Relaxed structures: AlBN2

In AlBN2, one Al atom in 7 was replaced by Zn, Ga or Ge. All runs used one cell of 28 atoms, in which the atoms and the lattice relaxed.

Zn substituting for Al in AlBN2 (R3m), 1 in 7, spin-polarized, relaxed in r2SCAN (VASP):
{"group": "R3", "cell": {"a": 7.525, "c": 14.137}, "sites": [["Al", "9b", 0.0494, 0.8097, 0.6672], ["Al", "9b", 0.1427, 0.4263, 0.0008], ["B", "3a", 0, 0, 0.4954], ["B", "9b", 0.0462, 0.8099, 0.1631], ["B", "9b", 0.1461, 0.4326, 0.4937], ["N", "3a", 0, 0, 0.3873], ["N", "3a", 0, 0, 0.8594], ["N", "9b", 0.0485, 0.803, 0.0582], ["N", "9b", 0.0506, 0.8114, 0.5343], ["N", "9b", 0.1423, 0.4273, 0.3857], ["N", "9b", 0.1444, 0.4275, 0.8678], ["Zn", "3a", 0, 0, 0.9953]]}

Zn substituting for Al in AlBN2 (R3m), 1 in 7, spin-polarized, relaxed in PBEsol (VASP):
{"group": "R3", "cell": {"a": 7.499, "c": 14.19}, "sites": [["Al", "9b", 0.0502, 0.2408, 0.6665], ["Al", "9b", 0.1429, 0.7165, 0], ["B", "3a", 0, 0, 0.5044], ["B", "9b", 0.0469, 0.2346, 0.1725], ["B", "9b", 0.1433, 0.7135, 0.5033], ["N", "3a", 0, 0, 0.1404], ["N", "3a", 0, 0, 0.6121], ["N", "9b", 0.0485, 0.2394, 0.28], ["N", "9b", 0.0498, 0.2393, 0.7995], ["N", "9b", 0.1372, 0.7149, 0.608], ["N", "9b", 0.1445, 0.7167, 0.133], ["Zn", "3a", 0, 0, 0.0051]]}

Ga substituting for Al in AlBN2 (R3m), 1 in 7, relaxed in r2SCAN (VASP):
{"group": "R3", "cell": {"a": 7.56, "c": 14.02}, "sites": [["Al", "9b", 0.0475, 0.2376, 0.6656], ["Al", "9b", 0.1429, 0.7136, 0.999], ["B", "3a", 0, 0, 0.5048], ["B", "9b", 0.0466, 0.2377, 0.1721], ["B", "9b", 0.1409, 0.7135, 0.504], ["Ga", "3a", 0, 0, 0.0002], ["N", "3a", 0, 0, 0.1365], ["N", "3a", 0, 0, 0.6133], ["N", "9b", 0.0466, 0.2382, 0.2806], ["N", "9b", 0.049, 0.2392, 0.7994], ["N", "9b", 0.1379, 0.7153, 0.6116], ["N", "9b", 0.1433, 0.7153, 0.1327]]}

Ga substituting for Al in AlBN2 (R3m), 1 in 7, relaxed in PBEsol (VASP):
{"group": "R3", "cell": {"a": 7.542, "c": 14.059}, "sites": [["Al", "9b", 0.0475, 0.2377, 0.666], ["Al", "9b", 0.1428, 0.7137, 0.9994], ["B", "3a", 0, 0, 0.5045], ["B", "9b", 0.0469, 0.2379, 0.1718], ["B", "9b", 0.1416, 0.7139, 0.5038], ["Ga", "3a", 0, 0, 0.0005], ["N", "3a", 0, 0, 0.1366], ["N", "3a", 0, 0, 0.6126], ["N", "9b", 0.0467, 0.2382, 0.2799], ["N", "9b", 0.0485, 0.2388, 0.7999], ["N", "9b", 0.1386, 0.7152, 0.6112], ["N", "9b", 0.1432, 0.7152, 0.1333]]}

Ge substituting for Al in AlBN2 (R3m), 1 in 7, spin-polarized, relaxed in r2SCAN (VASP):
{"group": "R3", "cell": {"a": 7.544, "c": 14.035}, "sites": [["Al", "9b", 0.0457, 0.2361, 0.6665], ["Al", "9b", 0.1453, 0.7134, 0.9997], ["B", "3a", 0, 0, 0.5047], ["B", "9b", 0.0499, 0.2451, 0.1716], ["B", "9b", 0.1424, 0.7136, 0.5029], ["Ge", "3a", 0, 0, 0.9998], ["N", "3a", 0, 0, 0.1336], ["N", "3a", 0, 0, 0.6128], ["N", "9b", 0.0458, 0.2371, 0.8001], ["N", "9b", 0.0476, 0.239, 0.2792], ["N", "9b", 0.1413, 0.714, 0.6127], ["N", "9b", 0.1421, 0.7142, 0.1337]]}

Ge substituting for Al in AlBN2 (R3m), 1 in 7, spin-polarized, relaxed in PBEsol (VASP):
{"group": "R3", "cell": {"a": 7.525, "c": 14.079}, "sites": [["Al", "9b", 0.0464, 0.8116, 0.6665], ["Al", "9b", 0.1429, 0.4308, 0.9998], ["B", "3a", 0, 0, 0.4956], ["B", "9b", 0.0469, 0.8091, 0.1639], ["B", "9b", 0.1383, 0.4221, 0.4954], ["Ge", "3a", 0, 0, 0.0002], ["N", "3a", 0, 0, 0.3879], ["N", "3a", 0, 0, 0.8663], ["N", "9b", 0.0473, 0.8087, 0.5324], ["N", "9b", 0.0474, 0.8082, 0.0545], ["N", "9b", 0.1419, 0.4279, 0.3882], ["N", "9b", 0.1422, 0.4295, 0.8659]]}
